Relaxed structures: Rh2PtNiAl4

Shear strain was applied to Rh2PtNiAl4 between [1-100] and [0001]. The strain is the decrease of the right angle between them, in hundredths of a radian. Indices refer to the conventional cell of the ordered crystal (R-3m). On the cubic axes of the simpler crystal in which Ni and Pt aren't told apart, [0001] is of the type <111> and [1-100] is of the type <211>. Only the atoms relaxed in the strained cells.

Rh2PtNiAl4 (R-3m), relaxed in BEEF-vdW (VASP):
{"group": "R-3m", "cell": {"a": 4.253, "c": 20.881}, "sites": [["Al", "6c", 0, 0, 0.1208], ["Al", "6c", 0, 0, 0.3715], ["Ni", "3a", 0, 0, 0], ["Pt", "3b", 0, 0, 0.5], ["Rh", "6c", 0, 0, 0.249]]}

Rh2PtNiAl4 (R-3m), relaxed in HSEsol (our DFT code):
{"group": "R-3m", "cell": {"a": 4.175, "c": 20.487}, "sites": [["Al", "6c", 0, 0, 0.1202], ["Al", "6c", 0, 0, 0.371], ["Ni", "3a", 0, 0, 0], ["Pt", "3b", 0, 0, 0.5], ["Rh", "6c", 0, 0, 0.2477]]}

Rh2PtNiAl4 (R-3m), relaxed in HSE06 (our DFT code):
{"group": "R-3m", "cell": {"a": 4.201, "c": 20.616}, "sites": [["Al", "6c", 0, 0, 0.1203], ["Al", "6c", 0, 0, 0.3711], ["Ni", "3a", 0, 0, 0], ["Pt", "3b", 0, 0, 0.5], ["Rh", "6c", 0, 0, 0.2478]]}

Rh2PtNiAl4 (R-3m), +1.5% shear strain between [1-100] and [0001], relaxed in r2SCAN (our DFT code):
{"group": "C2/m", "cell": {"a": 7.289, "b": 4.208, "c": 7.267, "beta": 108.67}, "sites": [["Al", "4i", 0.1215, 0, 0.3622], ["Al", "4i", 0.1278, 0.5, 0.8855], ["Ni", "2a", 0, 0, 0], ["Pt", "2d", 0, 0.5, 0.5], ["Rh", "4i", 0.247, 0, 0.7469]]}

Rh2PtNiAl4 (R-3m), +1.5% shear strain between [1-100] and [0001], relaxed in PBEsol (our DFT code):
{"group": "C2/m", "cell": {"a": 7.278, "b": 4.202, "c": 7.254, "beta": 108.68}, "sites": [["Al", "4i", 0.1215, 0, 0.3621], ["Al", "4i", 0.1278, 0.5, 0.8857], ["Ni", "2a", 0, 0, 0], ["Pt", "2d", 0, 0.5, 0.5], ["Rh", "4i", 0.2467, 0, 0.7462]]}

Rh2PtNiAl4 (R-3m), +1.5% shear strain between [1-100] and [0001], relaxed in BEEF-vdW (VASP):
{"group": "C2/m", "cell": {"a": 7.367, "b": 4.253, "c": 7.346, "beta": 108.67}, "sites": [["Al", "4i", 0.1215, 0, 0.3623], ["Al", "4i", 0.1277, 0.5, 0.8855], ["Ni", "2a", 0, 0, 0], ["Pt", "2d", 0, 0.5, 0.5], ["Rh", "4i", 0.247, 0, 0.7469]]}

Rh2PtNiAl4 (R-3m), +1.5% shear strain between [1-100] and [0001], relaxed in HSEsol (our DFT code):
{"group": "C2/m", "cell": {"a": 7.232, "b": 4.175, "c": 7.208, "beta": 108.67}, "sites": [["Al", "4i", 0.1221, 0, 0.3606], ["Al", "4i", 0.1277, 0.5, 0.887], ["Ni", "2a", 0, 0, 0], ["Pt", "2d", 0, 0.5, 0.5], ["Rh", "4i", 0.2433, 0, 0.7431]]}

Rh2PtNiAl4 (R-3m), +1.5% shear strain between [1-100] and [0001], relaxed in HSE06 (our DFT code):
{"group": "C2/m", "cell": {"a": 7.277, "b": 4.201, "c": 7.253, "beta": 108.68}, "sites": [["Al", "4i", 0.1222, 0, 0.3609], ["Al", "4i", 0.1276, 0.5, 0.8868], ["Ni", "2a", 0, 0, 0], ["Pt", "2d", 0, 0.5, 0.5], ["Rh", "4i", 0.2433, 0, 0.7433]]}

Rh2PtNiAl4 (R-3m), +3% shear strain between [1-100] and [0001], relaxed in r2SCAN (our DFT code):
{"group": "C2/m", "cell": {"a": 7.29, "b": 4.208, "c": 7.233, "beta": 107.9}, "sites": [["Al", "4i", 0.1221, 0, 0.362], ["Al", "4i", 0.1272, 0.5, 0.8857], ["Ni", "2a", 0, 0, 0], ["Pt", "2d", 0, 0.5, 0.5], ["Rh", "4i", 0.2452, 0, 0.7467]]}

Rh2PtNiAl4 (R-3m), +3% shear strain between [1-100] and [0001], relaxed in PBEsol (our DFT code):
{"group": "C2/m", "cell": {"a": 7.279, "b": 4.202, "c": 7.22, "beta": 107.91}, "sites": [["Al", "4i", 0.1222, 0, 0.362], ["Al", "4i", 0.1272, 0.5, 0.8858], ["Ni", "2a", 0, 0, 0], ["Pt", "2d", 0, 0.5, 0.5], ["Rh", "4i", 0.2448, 0, 0.746]]}

Rh2PtNiAl4 (R-3m), +3% shear strain between [1-100] and [0001], relaxed in BEEF-vdW (VASP):
{"group": "C2/m", "cell": {"a": 7.368, "b": 4.253, "c": 7.312, "beta": 107.9}, "sites": [["Al", "4i", 0.1221, 0, 0.3622], ["Al", "4i", 0.1272, 0.5, 0.8856], ["Ni", "2a", 0, 0, 0], ["Pt", "2d", 0, 0.5, 0.5], ["Rh", "4i", 0.2452, 0, 0.7467]]}

Rh2PtNiAl4 (R-3m), +3% shear strain between [1-100] and [0001], relaxed in HSEsol (our DFT code):
{"group": "C2/m", "cell": {"a": 7.232, "b": 4.175, "c": 7.175, "beta": 107.91}, "sites": [["Al", "4i", 0.1228, 0, 0.3606], ["Al", "4i", 0.1273, 0.5, 0.8871], ["Ni", "2a", 0, 0, 0], ["Pt", "2d", 0, 0.5, 0.5], ["Rh", "4i", 0.2413, 0, 0.743]]}

Rh2PtNiAl4 (R-3m), +3% shear strain between [1-100] and [0001], relaxed in HSE06 (our DFT code):
{"group": "C2/m", "cell": {"a": 7.278, "b": 4.201, "c": 7.219, "beta": 107.91}, "sites": [["Al", "4i", 0.1229, 0, 0.3609], ["Al", "4i", 0.1273, 0.5, 0.8869], ["Ni", "2a", 0, 0, 0], ["Pt", "2d", 0, 0.5, 0.5], ["Rh", "4i", 0.2412, 0, 0.7433]]}

Rh2PtNiAl4 (R-3m), +4.5% shear strain between [1-100] and [0001], relaxed in r2SCAN (our DFT code):
{"group": "C2/m", "cell": {"a": 7.291, "b": 4.208, "c": 7.199, "beta": 107.13}, "sites": [["Al", "4i", 0.1226, 0, 0.3619], ["Al", "4i", 0.1269, 0.5, 0.8858], ["Ni", "2a", 0, 0, 0], ["Pt", "2d", 0, 0.5, 0.5], ["Rh", "4i", 0.2435, 0, 0.7464]]}

Rh2PtNiAl4 (R-3m), +4.5% shear strain between [1-100] and [0001], relaxed in PBEsol (our DFT code):
{"group": "C2/m", "cell": {"a": 7.28, "b": 4.202, "c": 7.186, "beta": 107.14}, "sites": [["Al", "4i", 0.1227, 0, 0.3618], ["Al", "4i", 0.1269, 0.5, 0.886], ["Ni", "2a", 0, 0, 0], ["Pt", "2d", 0, 0.5, 0.5], ["Rh", "4i", 0.243, 0, 0.7457]]}

Rh2PtNiAl4 (R-3m), +4.5% shear strain between [1-100] and [0001], relaxed in BEEF-vdW (VASP):
{"group": "C2/m", "cell": {"a": 7.369, "b": 4.253, "c": 7.278, "beta": 107.13}, "sites": [["Al", "4i", 0.1226, 0, 0.362], ["Al", "4i", 0.1269, 0.5, 0.8858], ["Ni", "2a", 0, 0, 0], ["Pt", "2d", 0, 0.5, 0.5], ["Rh", "4i", 0.2435, 0, 0.7464]]}

Rh2PtNiAl4 (R-3m), +4.5% shear strain between [1-100] and [0001], relaxed in HSEsol (our DFT code):
{"group": "C2/m", "cell": {"a": 7.233, "b": 4.175, "c": 7.141, "beta": 107.13}, "sites": [["Al", "4i", 0.1232, 0, 0.3604], ["Al", "4i", 0.1273, 0.5, 0.8872], ["Ni", "2a", 0, 0, 0], ["Pt", "2d", 0, 0.5, 0.5], ["Rh", "4i", 0.2398, 0, 0.7429]]}

Rh2PtNiAl4 (R-3m), +4.5% shear strain between [1-100] and [0001], relaxed in HSE06 (our DFT code):
{"group": "C2/m", "cell": {"a": 7.279, "b": 4.201, "c": 7.186, "beta": 107.14}, "sites": [["Al", "4i", 0.1233, 0, 0.3607], ["Al", "4i", 0.1273, 0.5, 0.8871], ["Ni", "2a", 0, 0, 0], ["Pt", "2d", 0, 0.5, 0.5], ["Rh", "4i", 0.2397, 0, 0.7431]]}
